Relaxed structures: Ta7Nb

One point defect at a time was put into Ta7Nb: Nb vacancy; Ta-on-Nb antisite. The perfect cell has 32 atoms. Its lattice was held, and the atoms relaxed.

A neutral Nb vacancy in Ta7Nb (Im-3m), 32-atom cell, relaxed in PBE (Quantum ESPRESSO):
{"group": "Fm-3m", "cell": {"a": 13.266}, "sites": [["Nb", "4a", 0, 0, 0], ["Nb", "8c", 0.25, 0.25, 0.25], ["Ta", "24d", 0, 0.25, 0.25], ["Ta", "24e", 0, 0, 0.2432], ["Ta", "32f", 0.1185, 0.1185, 0.3815], ["Ta", "32f", 0.1278, 0.1278, 0.1278]]}

A neutral Ta-on-Nb antisite in Ta7Nb (Im-3m), 32-atom cell, relaxed in PBE (Quantum ESPRESSO):
{"group": "Fm-3m", "cell": {"a": 13.266}, "sites": [["Nb", "4a", 0, 0, 0], ["Nb", "8c", 0.25, 0.25, 0.25], ["Ta", "4b", 0, 0, 0.5], ["Ta", "24d", 0, 0.25, 0.25], ["Ta", "24e", 0, 0, 0.2513], ["Ta", "32f", 0.1248, 0.1248, 0.1248], ["Ta", "32f", 0.1254, 0.1254, 0.3746]]}
